Relaxed structures: HgZn4Se2Te3

In HgZn4Se2Te3, every Zn atom was replaced by Be, Mg or Cd. Each began in the structure of HgZn4Se2Te3, and the atoms and the lattice relaxed within its symmetry.

HgZn4Se2Te3 (R3m), relaxed in HSE06 (VASP):
{"group": "R3m", "cell": {"a": 4.276, "c": 52.663}, "sites": [["Hg", "3a", 0, 0, 0.9058], ["Se", "3a", 0, 0, 0.3495], ["Se", "3a", 0, 0, 0.956], ["Te", "3a", 0, 0, 0.1479], ["Te", "3a", 0, 0, 0.549], ["Te", "3a", 0, 0, 0.7467], ["Zn", "3a", 0, 0, 0.0976], ["Zn", "3a", 0, 0, 0.3025], ["Zn", "3a", 0, 0, 0.4987], ["Zn", "3a", 0, 0, 0.6963]]}

HgZn4Se2Te3 (R3m), relaxed in PBEsol (VASP):
{"group": "R3m", "cell": {"a": 4.23, "c": 52.194}, "sites": [["Hg", "3a", 0, 0, 0.9062], ["Se", "3a", 0, 0, 0.3497], ["Se", "3a", 0, 0, 0.9564], ["Te", "3a", 0, 0, 0.1477], ["Te", "3a", 0, 0, 0.5485], ["Te", "3a", 0, 0, 0.7467], ["Zn", "3a", 0, 0, 0.0975], ["Zn", "3a", 0, 0, 0.3027], ["Zn", "3a", 0, 0, 0.4985], ["Zn", "3a", 0, 0, 0.6962]]}

HgZn4Se2Te3 (R3m), relaxed in vdW-DF-C09 (SIESTA):
{"group": "R3m", "cell": {"a": 4.275, "c": 52.592}, "sites": [["Hg", "3a", 0, 0, 0.9064], ["Se", "3a", 0, 0, 0.3496], ["Se", "3a", 0, 0, 0.9566], ["Te", "3a", 0, 0, 0.1477], ["Te", "3a", 0, 0, 0.549], ["Te", "3a", 0, 0, 0.7463], ["Zn", "3a", 0, 0, 0.0974], ["Zn", "3a", 0, 0, 0.3026], ["Zn", "3a", 0, 0, 0.4987], ["Zn", "3a", 0, 0, 0.6956]]}

HgBe4Se2Te3 (R3m), unstable to distortion according to a learned potential, relaxed in PBEsol (VASP):
{"group": "R3m", "cell": {"a": 3.941, "c": 49.501}, "sites": [["Be", "3a", 0, 0, 0.0964], ["Be", "3a", 0, 0, 0.3061], ["Be", "3a", 0, 0, 0.4952], ["Be", "3a", 0, 0, 0.6974], ["Hg", "3a", 0, 0, 0.908], ["Se", "3a", 0, 0, 0.351], ["Se", "3a", 0, 0, 0.9602], ["Te", "3a", 0, 0, 0.1454], ["Te", "3a", 0, 0, 0.5438], ["Te", "3a", 0, 0, 0.7464]]}

HgMg4Se2Te3 (R3m), relaxed in PBEsol (VASP):
{"group": "R3m", "cell": {"a": 4.433, "c": 54.158}, "sites": [["Hg", "3a", 0, 0, 0.094], ["Mg", "3a", 0, 0, 0.3059], ["Mg", "3a", 0, 0, 0.4989], ["Mg", "3a", 0, 0, 0.6996], ["Mg", "3a", 0, 0, 0.9024], ["Se", "3a", 0, 0, 0.0449], ["Se", "3a", 0, 0, 0.6519], ["Te", "3a", 0, 0, 0.2543], ["Te", "3a", 0, 0, 0.4473], ["Te", "3a", 0, 0, 0.8508]]}

HgCd4Se2Te3 (R3m), relaxed in HSE06 (VASP):
{"group": "R3m", "cell": {"a": 4.526, "c": 55.391}, "sites": [["Cd", "3a", 0, 0, 0.3047], ["Cd", "3a", 0, 0, 0.4984], ["Cd", "3a", 0, 0, 0.7001], ["Cd", "3a", 0, 0, 0.9015], ["Hg", "3a", 0, 0, 0.0955], ["Se", "3a", 0, 0, 0.0471], ["Se", "3a", 0, 0, 0.6519], ["Te", "3a", 0, 0, 0.2533], ["Te", "3a", 0, 0, 0.4472], ["Te", "3a", 0, 0, 0.8503]]}

HgCd4Se2Te3 (R3m), relaxed in PBEsol (VASP):
{"group": "R3m", "cell": {"a": 4.486, "c": 54.838}, "sites": [["Cd", "3a", 0, 0, 0.3047], ["Cd", "3a", 0, 0, 0.4985], ["Cd", "3a", 0, 0, 0.7001], ["Cd", "3a", 0, 0, 0.9015], ["Hg", "3a", 0, 0, 0.0954], ["Se", "3a", 0, 0, 0.0469], ["Se", "3a", 0, 0, 0.6517], ["Te", "3a", 0, 0, 0.2534], ["Te", "3a", 0, 0, 0.4474], ["Te", "3a", 0, 0, 0.8504]]}

HgCd4Se2Te3 (R3m), relaxed in vdW-DF-C09 (SIESTA):
{"group": "R3m", "cell": {"a": 4.508, "c": 54.927}, "sites": [["Cd", "3a", 0, 0, 0.0983], ["Cd", "3a", 0, 0, 0.2999], ["Cd", "3a", 0, 0, 0.5015], ["Cd", "3a", 0, 0, 0.6948], ["Hg", "3a", 0, 0, 0.9049], ["Se", "3a", 0, 0, 0.3483], ["Se", "3a", 0, 0, 0.9536], ["Te", "3a", 0, 0, 0.1496], ["Te", "3a", 0, 0, 0.5528], ["Te", "3a", 0, 0, 0.7463]]}

HgCd4Se2Te3 (R3m), held on the lattice of HgZn4Se2Te3, relaxed in HSE06 (VASP):
{"group": "R3m", "cell": {"a": 4.276, "c": 52.665}, "sites": [["Cd", "3a", 0, 0, 0.3054], ["Cd", "3a", 0, 0, 0.4981], ["Cd", "3a", 0, 0, 0.7003], ["Cd", "3a", 0, 0, 0.9015], ["Hg", "3a", 0, 0, 0.0945], ["Se", "3a", 0, 0, 0.0461], ["Se", "3a", 0, 0, 0.6518], ["Te", "3a", 0, 0, 0.2542], ["Te", "3a", 0, 0, 0.4473], ["Te", "3a", 0, 0, 0.8508]]}

HgCd4Se2Te3 (R3m), held on the lattice of HgZn4Se2Te3, relaxed in PBEsol (VASP):
{"group": "R3m", "cell": {"a": 4.23, "c": 52.192}, "sites": [["Cd", "3a", 0, 0, 0.3056], ["Cd", "3a", 0, 0, 0.4981], ["Cd", "3a", 0, 0, 0.7002], ["Cd", "3a", 0, 0, 0.9016], ["Hg", "3a", 0, 0, 0.0941], ["Se", "3a", 0, 0, 0.0457], ["Se", "3a", 0, 0, 0.6517], ["Te", "3a", 0, 0, 0.2545], ["Te", "3a", 0, 0, 0.4475], ["Te", "3a", 0, 0, 0.851]]}
